Computed properties of Cd2Zr3O8 (C2/m)

Cd2Zr3O8 was modelled from Ca2Zr3O8 (C2/m) by replacing Ca by Cd.

r2SCAN: meta-GGA DFT (VASP), gave the structure
HSE06: hybrid DFT (VASP), at the r2SCAN geometry
PBEsol: plane-wave DFT (VASP), relaxed for itself
SevenNet-l3i5: machine-learned potential, relaxed for itself

Computing times, on virtual CPUs of a shared AMD EPYC server
Method | k-points | One run
r2SCAN (VASP) | 5×5×5 | 3.9 min on 8 CPUs
PBEsol (VASP) | 5×5×5 | 3.9 min on 2 CPUs
HSE06 (VASP) | 3×3×3 | 9.8 min on 16 CPUs
SevenNet-l3i5 | n/a | under 1 s on 1 CPU
One run is the wall time to compute the 13-atom cell from scratch, at fixed geometry with those k-points, plus any analysis of its bands, orbitals and charges, which differs between methods.

The crystal is monoclinic (C2/m). Its primitive cell in fractional coordinates:
a, b, c = 6.235, 6.235, 5.54 Å; α, β, γ = 101.75°, 101.75°, 62.36°
O 0.0964 0.0964 0.3742
O 0.9036 0.9036 0.6258
O 0.3984 0.3984 0.6016
O 0.6016 0.6016 0.3984
O 0.8901 0.3362 0.8691
O 0.1099 0.6638 0.1309
O 0.6638 0.1099 0.1309
O 0.3362 0.8901 0.8691
Cd 0.2936 0.2936 0.8998
Cd 0.7064 0.7064 0.1002
Zr 0 0 0
Zr 0.742 0.258 0.5
Zr 0.258 0.742 0.5

Zr has 6 O at 2.06 to 2.16 Å; Cd has 5 O at 2.20 to 2.38 Å.

Property | Method and value
Band gap (eV) | r2SCAN gives 3.74, HSE06 gives 4.79, PBEsol gives 3.18
Formation energy (eV/atom) | r2SCAN gives −2.914, PBEsol gives −2.694, SevenNet-l3i5 gives −2.561
Volume per atom (Å³) | r2SCAN gives 14.25, PBEsol gives 14.07, SevenNet-l3i5 gives 14.75
Harmonic-mean electron mass (m_e) | r2SCAN gives 0.486, PBEsol gives 0.469

In r2SCAN the gap is indirect; the valence edge is mainly O p; the conduction edge is mainly Cd s and O s.

At 0 K, SevenNet-l3i5 finds no imaginary vibration at the zone centre.